Relaxed structures: VNi2Al

Films of VNi2Al with (110) faces were cut to different thicknesses. Each has the bulk's composition, and bare surfaces. The in-plane lattice was held at the bulk's, and all atoms relaxed.

The (110) surface of VNi2Al (Fm-3m), 4.1 Å film, relaxed in r2SCAN:
8
Lattice="4.0647 0 0 0 5.7483 0 0 0 15.0265" pbc="T T F"
Al 2.032 0 6.367
V 2.032 2.874 6.607
Ni 0 1.491 6.659
Ni 0 4.257 6.659
V 0 0 8.419
Ni 2.032 1.383 8.367
Ni 2.032 4.366 8.367
Al 0 2.874 8.66

The (110) surface of VNi2Al (Fm-3m), 4.1 Å film, relaxed in PBEsol:
8
Lattice="4.053 0 0 0 5.7318 0 0 0 15.0265" pbc="T T F"
Al 2.026 0 6.359
V 2.026 2.866 6.626
Ni 0 1.495 6.654
Ni 0 4.237 6.654
V 0 0 8.401
Ni 2.026 1.371 8.373
Ni 2.026 4.36 8.373
Al 0 2.866 8.668

The (110) surface of VNi2Al (Fm-3m), 6.1 Å film, relaxed in r2SCAN:
12
Lattice="4.0647 0 0 0 5.7483 0 0 0 17.0531" pbc="T T F"
Al 2.032 0 6.448
V 2.032 2.874 6.537
Ni 0 1.46 6.632
Ni 0 4.288 6.632
V 0 0 8.527
Ni 2.032 1.464 8.527
Al 0 2.874 8.527
Ni 2.032 4.284 8.527
Ni 0 1.46 10.421
Ni 0 4.288 10.421
V 2.032 2.874 10.516
Al 2.032 0 10.605

The (110) surface of VNi2Al (Fm-3m), 6.1 Å film, relaxed in PBEsol:
12
Lattice="4.053 0 0 0 5.7318 0 0 0 17.0531" pbc="T T F"
Al 2.026 0 6.452
V 2.026 2.866 6.546
Ni 0 1.456 6.631
Ni 0 4.276 6.631
V 0 0 8.527
Ni 2.026 1.464 8.527
Al 0 2.866 8.527
Ni 2.026 4.268 8.527
Ni 0 1.456 10.422
Ni 0 4.276 10.422
V 2.026 2.866 10.507
Al 2.026 0 10.601

The (110) surface of VNi2Al (Fm-3m), 8.1 Å film, relaxed in r2SCAN:
16
Lattice="4.0647 0 0 0 5.7483 0 0 0 19.0796" pbc="T T F"
Al 2.032 0 6.397
V 2.032 2.874 6.492
Ni 0 1.491 6.662
Ni 0 4.258 6.662
Ni 2.032 1.456 8.4
Ni 2.032 4.292 8.4
V 0 0 8.502
Al 0 2.874 8.631
Al 2.032 0 10.449
V 2.032 2.874 10.577
Ni 0 1.418 10.679
Ni 0 4.33 10.679
Ni 2.032 1.384 12.418
Ni 2.032 4.365 12.418
V 0 0 12.588
Al 0 2.874 12.683

The (110) surface of VNi2Al (Fm-3m), 8.1 Å film, relaxed in PBEsol:
16
Lattice="4.053 0 0 0 5.7318 0 0 0 19.0796" pbc="T T F"
Al 2.026 0 6.399
V 2.026 2.866 6.497
Ni 0 1.489 6.668
Ni 0 4.243 6.668
Ni 2.026 1.46 8.4
Ni 2.026 4.272 8.4
V 0 0 8.502
Al 0 2.866 8.644
Al 2.026 0 10.435
V 2.026 2.866 10.577
Ni 0 1.406 10.68
Ni 0 4.325 10.68
Ni 2.026 1.377 12.412
Ni 2.026 4.354 12.412
V 0 0 12.583
Al 0 2.866 12.681

The (110) surface of VNi2Al (Fm-3m), 10.1 Å film, relaxed in r2SCAN:
20
Lattice="4.0647 0 0 0 5.7483 0 0 0 21.1061" pbc="T T F"
Al 2.032 0 6.414
V 2.032 2.874 6.519
Ni 0 1.48 6.642
Ni 0 4.268 6.642
V 0 0 8.489
Ni 2.032 1.448 8.457
Ni 2.032 4.3 8.457
Al 0 2.874 8.58
Al 2.032 0 10.553
Ni 0 1.422 10.553
V 2.032 2.874 10.553
Ni 0 4.326 10.553
Al 0 2.874 12.526
V 0 0 12.617
Ni 2.032 1.448 12.649
Ni 2.032 4.3 12.649
Ni 0 1.48 14.464
Ni 0 4.268 14.464
V 2.032 2.874 14.588
Al 2.032 0 14.692

The (110) surface of VNi2Al (Fm-3m), 10.1 Å film, relaxed in PBEsol:
20
Lattice="4.053 0 0 0 5.7318 0 0 0 21.1061" pbc="T T F"
Al 2.026 0 6.422
V 2.026 2.866 6.533
Ni 0 1.482 6.65
Ni 0 4.25 6.65
V 0 0 8.488
Ni 2.026 1.448 8.464
Ni 2.026 4.284 8.464
Al 0 2.866 8.596
Al 2.026 0 10.553
Ni 0 1.402 10.553
V 2.026 2.866 10.553
Ni 0 4.33 10.553
Al 0 2.866 12.51
V 0 0 12.619
Ni 2.026 1.448 12.642
Ni 2.026 4.284 12.642
Ni 0 1.482 14.456
Ni 0 4.25 14.456
V 2.026 2.866 14.573
Al 2.026 0 14.684
